Relaxed structures: Ti23PbAl8O4

A second Pb atom was put on Ti sites at different distances from the first, in Pb-doped Ti6Al2O. All runs used one cell of 36 atoms, in which the atoms and the lattice relaxed.

Ti23PbAl8O4 (P4mm), relaxed in r2SCAN:
{"group": "P4mm", "cell": {"a": 8.16, "c": 8.286}, "sites": [["Al", "4d", 0.2447, 0.2447, 0.7502], ["Al", "4d", 0.2479, 0.2479, 0.2512], ["O", "1a", 0, 0, 0.0026], ["O", "1b", 0.5, 0.5, 0.0516], ["O", "2c", 0, 0.5, 0.4976], ["Pb", "1b", 0.5, 0.5, 0.7292], ["Ti", "1a", 0, 0, 0.2575], ["Ti", "1a", 0, 0, 0.7457], ["Ti", "1b", 0.5, 0.5, 0.2796], ["Ti", "2c", 0, 0.5, 0.237], ["Ti", "2c", 0, 0.5, 0.758], ["Ti", "4e", 0, 0.2396, 0.5004], ["Ti", "4e", 0, 0.2594, 0.9956], ["Ti", "4f", 0.2467, 0.5, 0.9974], ["Ti", "4f", 0.2484, 0.5, 0.4923]]}

Ti23PbAl8O4 (P4mm), relaxed in PBEsol:
{"group": "P4mm", "cell": {"a": 8.099, "c": 8.23}, "sites": [["Al", "4d", 0.244, 0.244, 0.7503], ["Al", "4d", 0.2483, 0.2483, 0.2507], ["O", "1a", 0, 0, 0.0023], ["O", "1b", 0.5, 0.5, 0.0493], ["O", "2c", 0, 0.5, 0.498], ["Pb", "1b", 0.5, 0.5, 0.7293], ["Ti", "1a", 0, 0, 0.2564], ["Ti", "1a", 0, 0, 0.7464], ["Ti", "1b", 0.5, 0.5, 0.2785], ["Ti", "2c", 0, 0.5, 0.2381], ["Ti", "2c", 0, 0.5, 0.7569], ["Ti", "4e", 0, 0.2402, 0.5002], ["Ti", "4e", 0, 0.2591, 0.9963], ["Ti", "4f", 0.2469, 0.5, 0.9976], ["Ti", "4f", 0.2484, 0.5, 0.4928]]}

Ti11PbAl4O2 (Pm), close pair, relaxed in r2SCAN:
{"group": "Pm", "cell": {"a": 8.439, "b": 7.915, "c": 8.44, "beta": 90.37}, "sites": [["Al", "2c", 0.2415, 0.2431, 0.7526], ["Al", "2c", 0.2503, 0.2452, 0.2503], ["Al", "2c", 0.7526, 0.2431, 0.2415], ["Al", "2c", 0.7563, 0.2398, 0.7563], ["O", "1a", 0.0007, 0, 0.0006], ["O", "1a", 0.4958, 0, 0.4958], ["O", "1b", 0.0472, 0.5, 0.4915], ["O", "1b", 0.4916, 0.5, 0.0473], ["Pb", "1b", 0.493, 0.5, 0.7443], ["Pb", "1b", 0.7443, 0.5, 0.4931], ["Ti", "1a", 0.2397, 0, 0.5014], ["Ti", "1a", 0.255, 0, 0.9973], ["Ti", "1a", 0.4979, 0, 0.7529], ["Ti", "1a", 0.5014, 0, 0.2397], ["Ti", "1a", 0.7458, 0, 0.9965], ["Ti", "1a", 0.7529, 0, 0.498], ["Ti", "1a", 0.9965, 0, 0.7458], ["Ti", "1a", 0.9973, 0, 0.255], ["Ti", "1b", 0.0018, 0.5, 0.2415], ["Ti", "1b", 0.2415, 0.5, 0.0017], ["Ti", "1b", 0.2702, 0.5, 0.4978], ["Ti", "1b", 0.4978, 0.5, 0.2702], ["Ti", "1b", 0.745, 0.5, 0.9992], ["Ti", "1b", 0.9991, 0.5, 0.745], ["Ti", "2c", 0.499, 0.2509, 0.499], ["Ti", "2c", 0.499, 0.2397, 0.9975], ["Ti", "2c", 0.9965, 0.2667, 0.9965], ["Ti", "2c", 0.9975, 0.2397, 0.499]]}

Ti11PbAl4O2 (Pm), close pair, relaxed in PBEsol:
{"group": "Pm", "cell": {"a": 8.387, "b": 7.843, "c": 8.387, "beta": 90.38}, "sites": [["Al", "2c", 0.2431, 0.2395, 0.2431], ["Al", "2c", 0.2473, 0.2426, 0.7595], ["Al", "2c", 0.7497, 0.246, 0.7497], ["Al", "2c", 0.7595, 0.2426, 0.2473], ["O", "1a", 0.5037, 0, 0.5037], ["O", "1a", 0.9995, 0, 0.9995], ["O", "1b", 0.5068, 0.5, 0.9541], ["O", "1b", 0.9542, 0.5, 0.5068], ["Pb", "1b", 0.2557, 0.5, 0.5076], ["Pb", "1b", 0.5077, 0.5, 0.2557], ["Ti", "1a", 0.0022, 0, 0.746], ["Ti", "1a", 0.0034, 0, 0.2536], ["Ti", "1a", 0.2479, 0, 0.5026], ["Ti", "1a", 0.2536, 0, 0.0034], ["Ti", "1a", 0.4989, 0, 0.7589], ["Ti", "1a", 0.5026, 0, 0.2479], ["Ti", "1a", 0.746, 0, 0.0022], ["Ti", "1a", 0.7589, 0, 0.4989], ["Ti", "1b", 0.0009, 0.5, 0.2555], ["Ti", "1b", 0.2555, 0.5, 0.0009], ["Ti", "1b", 0.5027, 0.5, 0.7302], ["Ti", "1b", 0.7303, 0.5, 0.5027], ["Ti", "1b", 0.757, 0.5, 0.9978], ["Ti", "1b", 0.9978, 0.5, 0.757], ["Ti", "2c", 0.0023, 0.2395, 0.5014], ["Ti", "2c", 0.003, 0.2669, 0.003], ["Ti", "2c", 0.5011, 0.251, 0.5011], ["Ti", "2c", 0.5014, 0.2395, 0.0023]]}

Ti11PbAl4O2 (P4mm), middle pair, relaxed in r2SCAN:
{"group": "P4mm", "cell": {"a": 8.455, "c": 7.849}, "sites": [["Al", "4d", 0.243, 0.243, 0.2505], ["Al", "4d", 0.243, 0.243, 0.7495], ["O", "1a", 0, 0, 0], ["O", "1b", 0.5, 0.5, 0.0008], ["O", "2c", 0, 0.5, 0.5], ["Pb", "1b", 0.5, 0.5, 0.2984], ["Pb", "1b", 0.5, 0.5, 0.702], ["Ti", "1a", 0, 0, 0.2658], ["Ti", "1a", 0, 0, 0.7342], ["Ti", "2c", 0, 0.5, 0.2287], ["Ti", "2c", 0, 0.5, 0.7712], ["Ti", "4e", 0, 0.2438, 0.5], ["Ti", "4e", 0, 0.2517, 0.9999], ["Ti", "4f", 0.2324, 0.5, 0.5], ["Ti", "4f", 0.2454, 0.5, 0.9998]]}

Ti11PbAl4O2 (P4mm), middle pair, relaxed in PBEsol:
{"group": "P4mm", "cell": {"a": 8.387, "c": 7.816}, "sites": [["Al", "4d", 0.2429, 0.2429, 0.7498], ["Al", "4d", 0.2429, 0.2429, 0.2502], ["O", "1a", 0, 0, 0], ["O", "1b", 0.5, 0.5, 0.0002], ["O", "2c", 0, 0.5, 0.5], ["Pb", "1b", 0.5, 0.5, 0.2978], ["Pb", "1b", 0.5, 0.5, 0.7024], ["Ti", "1a", 0, 0, 0.2652], ["Ti", "1a", 0, 0, 0.7348], ["Ti", "2c", 0, 0.5, 0.2296], ["Ti", "2c", 0, 0.5, 0.7704], ["Ti", "4e", 0, 0.2441, 0.5], ["Ti", "4e", 0, 0.2516, 0], ["Ti", "4f", 0.2325, 0.5, 0.5], ["Ti", "4f", 0.2461, 0.5, 0.9999]]}

Ti11PbAl4O2 (Pm), far pair, relaxed in r2SCAN:
{"group": "Pm", "cell": {"a": 8.263, "b": 8.157, "c": 8.363, "beta": 90.02}, "sites": [["Al", "2c", 0.2432, 0.2458, 0.7525], ["Al", "2c", 0.2463, 0.2493, 0.2495], ["Al", "2c", 0.7521, 0.2528, 0.2452], ["Al", "2c", 0.7549, 0.2512, 0.7561], ["O", "1a", 0.0021, 0, 0.0013], ["O", "1a", 0.4467, 0, 0.4948], ["O", "1b", 0.0023, 0.5, 0.498], ["O", "1b", 0.498, 0.5, 0.0537], ["Pb", "1a", 0.774, 0, 0.4979], ["Pb", "1b", 0.4996, 0.5, 0.7286], ["Ti", "1a", 0.0056, 0, 0.7586], ["Ti", "1a", 0.0076, 0, 0.2422], ["Ti", "1a", 0.2172, 0, 0.5016], ["Ti", "1a", 0.265, 0, 0.9965], ["Ti", "1a", 0.5046, 0, 0.7501], ["Ti", "1a", 0.5055, 0, 0.2431], ["Ti", "1a", 0.7385, 0, 0.997], ["Ti", "1b", 0.0003, 0.5, 0.2371], ["Ti", "1b", 0.0019, 0.5, 0.7579], ["Ti", "1b", 0.248, 0.5, 0.999], ["Ti", "1b", 0.2519, 0.5, 0.4907], ["Ti", "1b", 0.5039, 0.5, 0.2809], ["Ti", "1b", 0.7487, 0.5, 0.9966], ["Ti", "1b", 0.7554, 0.5, 0.4934], ["Ti", "2c", 0.009, 0.2498, 0.5009], ["Ti", "2c", 0.5032, 0.2479, 0.9965], ["Ti", "2c", 0.5037, 0.2423, 0.493], ["Ti", "2c", 0.9992, 0.2616, 0.9967]]}

Ti11PbAl4O2 (Pm), far pair, relaxed in PBEsol:
{"group": "Pm", "cell": {"a": 8.225, "b": 8.089, "c": 8.294, "beta": 90.03}, "sites": [["Al", "2c", 0.2428, 0.2449, 0.7521], ["Al", "2c", 0.2472, 0.2495, 0.2496], ["Al", "2c", 0.7516, 0.2539, 0.2441], ["Al", "2c", 0.7558, 0.2511, 0.7569], ["O", "1a", 0.0015, 0, 0.0009], ["O", "1a", 0.4492, 0, 0.4963], ["O", "1b", 0.0022, 0.5, 0.4982], ["O", "1b", 0.498, 0.5, 0.0516], ["Pb", "1a", 0.7734, 0, 0.4963], ["Pb", "1b", 0.5006, 0.5, 0.7281], ["Ti", "1a", 0.0043, 0, 0.758], ["Ti", "1a", 0.0086, 0, 0.2422], ["Ti", "1a", 0.2186, 0, 0.5021], ["Ti", "1a", 0.2637, 0, 0.9963], ["Ti", "1a", 0.503, 0, 0.2436], ["Ti", "1a", 0.5046, 0, 0.75], ["Ti", "1a", 0.7397, 0, 0.9976], ["Ti", "1b", 0.0013, 0.5, 0.2379], ["Ti", "1b", 0.0017, 0.5, 0.7573], ["Ti", "1b", 0.2489, 0.5, 0.9985], ["Ti", "1b", 0.2512, 0.5, 0.4924], ["Ti", "1b", 0.5026, 0.5, 0.2805], ["Ti", "1b", 0.7481, 0.5, 0.9972], ["Ti", "1b", 0.7564, 0.5, 0.4932], ["Ti", "2c", 0.0087, 0.2497, 0.5006], ["Ti", "2c", 0.5026, 0.2474, 0.9971], ["Ti", "2c", 0.5029, 0.2427, 0.4928], ["Ti", "2c", 0.9997, 0.2614, 0.9975]]}
